Relaxed structures: Cu2HgSiTe4

In Cu2HgSiTe4, one Te atom in 16 was replaced by S, Cl or Sn. All runs used one cell of 32 atoms, in which the atoms and the lattice relaxed.

S substituting for Te in Cu2HgSiTe4 (I-42m), 1 in 16, relaxed in r2SCAN:
32
Lattice="6.1199 -6.1199 0.0205 -6.1224 -6.1224 0 6.1014 0.0209 -11.705" pbc="T T T"
Te 4.453 -7.824 -10.186
Te 7.824 -4.453 -10.186
Te 1.621 -4.439 -10.152
Te 4.439 -1.621 -10.152
Cu 3.044 -6.131 -8.848
Cu 6.131 -3.044 -8.848
Cu 6.083 -9.178 -8.743
Cu 9.178 -6.083 -8.743
Te 4.721 -4.721 -7.498
Te 1.403 -7.526 -7.448
Te 7.511 -7.511 -7.419
Te 4.696 -10.818 -7.34
Hg 3.07 -3.07 -5.88
Si 0.018 -6.141 -5.817
Si 6.099 -6.099 -5.838
Hg 3.019 -9.141 -5.742
Te 1.297 -10.791 -4.196
Te -1.418 -7.546 -4.24
Te 4.668 -7.419 -4.196
Te 1.424 -4.705 -4.24
Cu -3.088 -6.082 -2.977
Cu -0.04 -3.035 -2.977
Cu -0.226 -9.288 -2.695
Cu 3.165 -5.897 -2.695
Te 1.704 -1.704 -1.652
Te 1.659 -7.781 -1.62
Te -1.655 -4.467 -1.597
S 4.409 -4.409 -1.441
Si 3.176 -3.176 -0.146
Si 3.047 -9.17 -0.018
Hg 0.008 -6.13 0.007
Hg 0.062 -0.062 -0.021

S substituting for Te in Cu2HgSiTe4 (I-42m), 1 in 16, relaxed in PBEsol:
32
Lattice="6.0633 -6.0633 0.0224 -6.0683 -6.0683 0 6.0443 0.0241 -11.6063" pbc="T T T"
Te 4.43 -7.749 -10.081
Te 1.595 -4.422 -10.059
Te 7.749 -4.43 -10.081
Te 4.422 -1.595 -10.059
Cu 3.02 -6.081 -8.776
Cu 6.081 -3.02 -8.776
Cu 6.035 -9.106 -8.664
Cu 9.106 -6.035 -8.664
Te 4.669 -4.669 -7.452
Te 1.401 -7.469 -7.401
Te 7.456 -7.456 -7.368
Te 4.642 -10.711 -7.278
Si 0.022 -6.09 -5.761
Si 6.045 -6.045 -5.789
Hg 3.045 -3.045 -5.827
Hg 2.988 -9.056 -5.688
Te -1.421 -7.487 -4.183
Te 1.419 -4.648 -4.183
Te 1.287 -10.679 -4.142
Te 4.611 -7.355 -4.142
Cu -3.069 -6.025 -2.943
Cu -0.043 -3 -2.943
Cu -0.228 -9.2 -2.671
Cu 3.132 -5.84 -2.671
Te 1.638 -7.706 -1.628
Te -1.631 -4.437 -1.593
Te 1.667 -1.667 -1.633
S 4.382 -4.382 -1.453
Hg 6.05 -6.05 -0.054
Si 3.141 -3.141 -0.136
Si 3.018 -9.086 -0.006
Hg 0.011 -6.079 -0.002

S substituting for Te in Cu2HgSiTe4 (I-42m), 1 in 16, relaxed in r2SCAN+rVV10:
32
Lattice="6.0844 -6.0844 0.0192 -6.0907 -6.0907 0 6.069 0.0217 -11.6337" pbc="T T T"
Te 4.435 -7.781 -10.119
Te 1.606 -4.425 -10.092
Te 7.781 -4.435 -10.119
Te 4.425 -1.606 -10.092
Cu 3.027 -6.1 -8.799
Cu 6.1 -3.027 -8.799
Cu 6.052 -9.134 -8.686
Cu 9.134 -6.052 -8.686
Te 4.693 -4.693 -7.463
Te 1.4 -7.491 -7.407
Te 7.474 -7.474 -7.377
Te 4.666 -10.756 -7.29
Si 0.022 -6.113 -5.778
Si 6.065 -6.065 -5.805
Hg 3.058 -3.058 -5.847
Hg 3.001 -9.091 -5.702
Te 1.285 -10.727 -4.167
Te -1.416 -7.511 -4.209
Te 4.637 -7.376 -4.167
Te 1.42 -4.675 -4.209
Cu -3.075 -6.049 -2.957
Cu -0.042 -3.016 -2.957
Cu -0.227 -9.234 -2.676
Cu 3.143 -5.864 -2.676
Te 1.645 -7.736 -1.618
Te -1.645 -4.446 -1.589
Te 1.688 -1.688 -1.638
S 4.388 -4.388 -1.436
Si 3.155 -3.155 -0.139
Hg 0.026 -0.026 -0.055
Si 3.027 -9.118 -0.014
Hg 0.007 -6.097 0.004

S substituting for Te in Cu2HgSiTe4 (I-42m), 1 in 16, relaxed in PBEsol0:
32
Lattice="6.0274 -6.0274 0.0206 -6.0403 -6.0403 0 6.0142 0.0261 -11.6599" pbc="T T T"
Te 4.392 -7.705 -10.16
Te 7.705 -4.392 -10.16
Te 1.591 -4.382 -10.136
Te 4.382 -1.591 -10.136
Cu 2.996 -6.044 -8.811
Cu 6.044 -2.996 -8.811
Cu 5.992 -9.048 -8.705
Cu 9.048 -5.992 -8.705
Te 4.645 -4.645 -7.452
Te 1.381 -7.422 -7.4
Te 7.401 -7.401 -7.373
Te 4.619 -10.659 -7.289
Hg 3.023 -3.023 -5.859
Si 0.016 -6.056 -5.789
Si 6.005 -6.005 -5.816
Hg 2.969 -9.009 -5.724
Te 1.273 -10.63 -4.201
Te -1.408 -7.445 -4.24
Te 4.59 -7.313 -4.201
Te 1.405 -4.633 -4.24
Cu -3.051 -5.998 -2.962
Cu -0.042 -2.989 -2.962
Cu -0.229 -9.156 -2.687
Cu 3.116 -5.811 -2.687
Te 1.63 -7.671 -1.609
Te -1.629 -4.411 -1.574
Te 1.669 -1.669 -1.618
S 4.353 -4.353 -1.407
Si 3.12 -3.12 -0.127
Si 2.997 -9.038 -0.016
Hg 0.009 -6.05 -0.005
Hg 0.021 -0.021 -0.04

Cl substituting for Te in Cu2HgSiTe4 (I-42m), 1 in 16, spin-polarized, relaxed in r2SCAN:
32
Lattice="6.1605 -6.1605 -0.0945 -6.099 -6.099 0 6.221 -0.1221 -11.9753" pbc="T T T"
Hg 6.289 -6.289 -11.976
Si 3.226 -9.325 -11.921
Hg 0.301 -6.4 -11.942
Te 1.656 -4.469 -10.401
Te 4.469 -1.656 -10.401
Te 4.499 -7.781 -10.334
Te 7.781 -4.499 -10.334
Cu 6.18 -9.226 -9.05
Cu 9.226 -6.18 -9.05
Cu 3.066 -6.1 -8.997
Cu 6.1 -3.066 -8.997
Te 4.855 -10.954 -7.688
Te 7.62 -7.62 -7.675
Te 1.476 -7.575 -7.617
Te 4.761 -4.761 -7.618
Hg 3.183 -9.282 -6.112
Si 6.208 -6.208 -6.074
Si 0.094 -6.193 -5.967
Hg 3.112 -3.112 -5.972
Te 1.539 -10.917 -4.49
Te 4.818 -7.638 -4.49
Te -1.322 -7.588 -4.354
Te 1.489 -4.777 -4.354
Cu 0.109 -9.318 -3.093
Cu 3.219 -6.208 -3.093
Cu -2.977 -6.152 -3.002
Cu 0.053 -3.122 -3.002
Cl 4.732 -4.732 -1.983
Te 1.685 -7.784 -1.716
Te 1.74 -1.74 -1.657
Te -1.634 -4.465 -1.598
Si 3.091 -9.19 -0.134

Cl substituting for Te in Cu2HgSiTe4 (I-42m), 1 in 16, spin-polarized, relaxed in PBEsol:
32
Lattice="6.1109 -6.1109 -0.0738 -6.0484 -6.0484 0 6.1512 -0.1028 -11.8336" pbc="T T T"
Si 3.232 -9.281 -11.826
Hg 0.281 -6.33 -11.788
Hg 6.209 -6.209 -11.82
Te 1.621 -4.42 -10.254
Te 4.42 -1.621 -10.254
Te 4.454 -7.71 -10.204
Te 7.71 -4.454 -10.204
Cu 6.111 -9.134 -8.926
Cu 9.134 -6.111 -8.926
Cu 3.025 -6.045 -8.9
Cu 6.045 -3.025 -8.9
Te 4.794 -10.843 -7.586
Te 7.562 -7.562 -7.576
Te 4.716 -4.716 -7.555
Te 1.47 -7.519 -7.539
Hg 3.144 -9.192 -6.01
Si 6.149 -6.149 -5.982
Si 0.086 -6.135 -5.893
Hg 3.09 -3.09 -5.917
Te 1.519 -10.808 -4.388
Te 4.759 -7.567 -4.388
Te -1.329 -7.53 -4.285
Te 1.482 -4.719 -4.285
Cu 0.08 -9.236 -3.023
Cu -2.963 -6.099 -2.967
Cu 3.188 -6.128 -3.023
Cu 0.05 -3.085 -2.967
Cl 4.647 -4.647 -1.918
Te 1.657 -7.706 -1.694
Te -1.609 -4.44 -1.597
Te 1.722 -1.722 -1.641
Si 3.066 -9.115 -0.117

Cl substituting for Te in Cu2HgSiTe4 (I-42m), 1 in 16, spin-polarized, relaxed in r2SCAN+rVV10:
32
Lattice="6.1216 -6.1216 -0.0954 -6.0648 -6.0648 0 6.1854 -0.1206 -11.9021" pbc="T T T"
Si 3.225 -9.29 -11.86
Hg 0.301 -6.365 -11.884
Hg 6.257 -6.257 -11.894
Te 4.466 -7.729 -10.271
Te 7.729 -4.466 -10.271
Te 1.632 -4.441 -10.34
Te 4.441 -1.632 -10.34
Cu 6.136 -9.165 -8.996
Cu 9.165 -6.136 -8.996
Cu 3.037 -6.057 -8.949
Cu 6.057 -3.037 -8.949
Te 4.822 -10.887 -7.644
Te 7.576 -7.576 -7.631
Te 1.47 -7.535 -7.576
Te 4.728 -4.728 -7.583
Hg 3.164 -9.229 -6.078
Si 6.168 -6.168 -6.038
Si 0.096 -6.161 -5.928
Hg 3.096 -3.096 -5.938
Te 1.527 -10.847 -4.458
Te 4.782 -7.592 -4.458
Te -1.32 -7.548 -4.323
Te 1.483 -4.745 -4.323
Cu 0.101 -9.265 -3.064
Cu 3.2 -6.166 -3.064
Cu -2.96 -6.115 -2.983
Cu 0.05 -3.105 -2.983
Cl 4.706 -4.706 -1.957
Te 1.669 -7.734 -1.709
Te 1.738 -1.738 -1.654
Te -1.619 -4.445 -1.587
Si 3.071 -9.136 -0.133

Cl substituting for Te in Cu2HgSiTe4 (I-42m), 1 in 16, spin-polarized, relaxed in PBEsol0:
32
Lattice="6.0788 -6.0788 -0.0904 -6.0172 -6.0172 0 6.1346 -0.1175 -11.8983" pbc="T T T"
Si 3.167 -9.184 -11.859
Hg 0.278 -6.295 -11.868
Hg 6.184 -6.184 -11.896
Te 1.638 -4.417 -10.355
Te 4.417 -1.638 -10.355
Te 4.447 -7.68 -10.288
Te 7.68 -4.447 -10.288
Cu 6.104 -9.111 -8.994
Cu 9.111 -6.104 -8.994
Cu 3.031 -6.025 -8.944
Cu 6.025 -3.031 -8.944
Te 4.788 -10.805 -7.612
Te 1.458 -7.475 -7.556
Te 7.52 -7.52 -7.607
Te 4.692 -4.692 -7.552
Hg 3.137 -9.154 -6.072
Si 6.122 -6.122 -6.036
Si 0.096 -6.113 -5.927
Hg 3.07 -3.07 -5.934
Te 1.515 -10.763 -4.477
Te 4.746 -7.533 -4.477
Te -1.305 -7.491 -4.34
Te 1.474 -4.712 -4.34
Cu 0.094 -9.209 -3.047
Cu -2.939 -6.064 -2.992
Cu 3.192 -6.111 -3.047
Cu 0.047 -3.078 -2.992
Cl 4.69 -4.69 -1.899
Te 1.65 -7.667 -1.679
Te -1.616 -4.401 -1.577
Te 1.699 -1.699 -1.634
Si 3.047 -9.064 -0.133

Sn substituting for Te in Cu2HgSiTe4 (I-42m), 1 in 16, relaxed in r2SCAN:
32
Lattice="6.1454 -6.1454 -0.0144 -6.1213 -6.1213 0 6.1471 -0.0258 -11.9348" pbc="T T T"
Si 3.178 -9.299 -11.927
Hg 6.109 -6.109 -11.856
Si 3.09 -3.09 -11.876
Te 4.48 -7.803 -10.285
Te 1.652 -4.514 -10.336
Te 7.803 -4.48 -10.285
Te 4.514 -1.652 -10.336
Cu 6.184 -9.208 -8.982
Cu 9.208 -6.184 -8.982
Cu 3.074 -6.133 -8.93
Cu 6.133 -3.074 -8.93
Te 4.767 -10.889 -7.636
Te 7.573 -7.573 -7.568
Te 1.419 -7.541 -7.562
Te 4.725 -4.725 -7.552
Hg 3.11 -9.232 -6.036
Si 6.155 -6.155 -5.982
Si 0.003 -6.125 -5.972
Hg 3.074 -3.074 -5.921
Te 1.493 -10.904 -4.38
Te 4.783 -7.614 -4.38
Te -1.373 -7.543 -4.324
Te 1.422 -4.749 -4.324
Cu 0.137 -9.179 -3.078
Cu 3.058 -6.258 -3.078
Cu -3.051 -6.177 -2.921
Cu 0.055 -3.071 -2.921
Sn 4.446 -4.446 -1.878
Te -1.668 -4.454 -1.59
Te 1.651 -7.773 -1.538
Te 1.685 -1.685 -1.53
Hg 5.995 -5.995 -0.229

Sn substituting for Te in Cu2HgSiTe4 (I-42m), 1 in 16, relaxed in PBEsol:
32
Lattice="6.0826 -6.0826 -0.0187 -6.0655 -6.0655 0 6.092 -0.0265 -11.8519" pbc="T T T"
Si 3.159 -9.224 -11.85
Hg 6.048 -6.048 -11.783
Si 3.062 -3.062 -11.797
Te 1.617 -4.479 -10.254
Te 4.479 -1.617 -10.254
Te 4.437 -7.712 -10.208
Te 7.712 -4.437 -10.208
Cu 6.118 -9.108 -8.923
Cu 3.035 -6.072 -8.867
Cu 9.108 -6.118 -8.923
Cu 6.072 -3.035 -8.867
Te 4.704 -10.769 -7.613
Te 1.409 -7.475 -7.521
Te 7.511 -7.511 -7.53
Te 4.662 -4.662 -7.52
Hg 3.077 -9.142 -5.995
Si -0.006 -6.06 -5.932
Si 6.092 -6.092 -5.95
Hg 3.045 -3.045 -5.866
Te 1.492 -10.798 -4.343
Te 4.732 -7.558 -4.343
Te -1.362 -7.488 -4.273
Te 1.422 -4.703 -4.273
Cu 0.156 -9.093 -3.06
Cu 3.028 -6.221 -3.06
Cu -3.019 -6.128 -2.901
Cu 0.062 -3.046 -2.901
Sn 4.414 -4.414 -1.895
Te -1.648 -4.418 -1.602
Te 1.617 -7.683 -1.537
Te 1.658 -1.658 -1.525
Hg 5.943 -5.943 -0.208

Sn substituting for Te in Cu2HgSiTe4 (I-42m), 1 in 16, relaxed in r2SCAN+rVV10:
32
Lattice="6.1072 -6.1072 -0.0126 -6.0836 -6.0836 0 6.1074 -0.0239 -11.8734" pbc="T T T"
Si 3.162 -9.246 -11.865
Hg 6.063 -6.063 -11.797
Si 3.068 -3.068 -11.815
Te 1.635 -4.493 -10.282
Te 4.493 -1.635 -10.282
Te 4.454 -7.749 -10.228
Te 7.749 -4.454 -10.228
Cu 6.147 -9.149 -8.936
Cu 3.052 -6.094 -8.881
Cu 9.149 -6.147 -8.936
Cu 6.094 -3.052 -8.881
Te 4.732 -10.815 -7.604
Te 1.41 -7.494 -7.522
Te 7.53 -7.53 -7.53
Te 4.689 -4.689 -7.515
Hg 3.089 -9.173 -6.004
Si 6.115 -6.115 -5.952
Si -0.003 -6.08 -5.941
Hg 3.052 -3.052 -5.883
Te 1.49 -10.837 -4.354
Te 4.753 -7.574 -4.354
Te -1.364 -7.499 -4.295
Te 1.416 -4.72 -4.295
Cu 0.145 -9.122 -3.061
Cu 3.038 -6.229 -3.061
Cu -3.032 -6.143 -2.905
Cu 0.059 -3.051 -2.905
Sn 4.419 -4.419 -1.881
Te -1.658 -4.426 -1.589
Te 1.635 -7.718 -1.527
Te 1.669 -1.669 -1.516
Hg 5.953 -5.953 -0.225
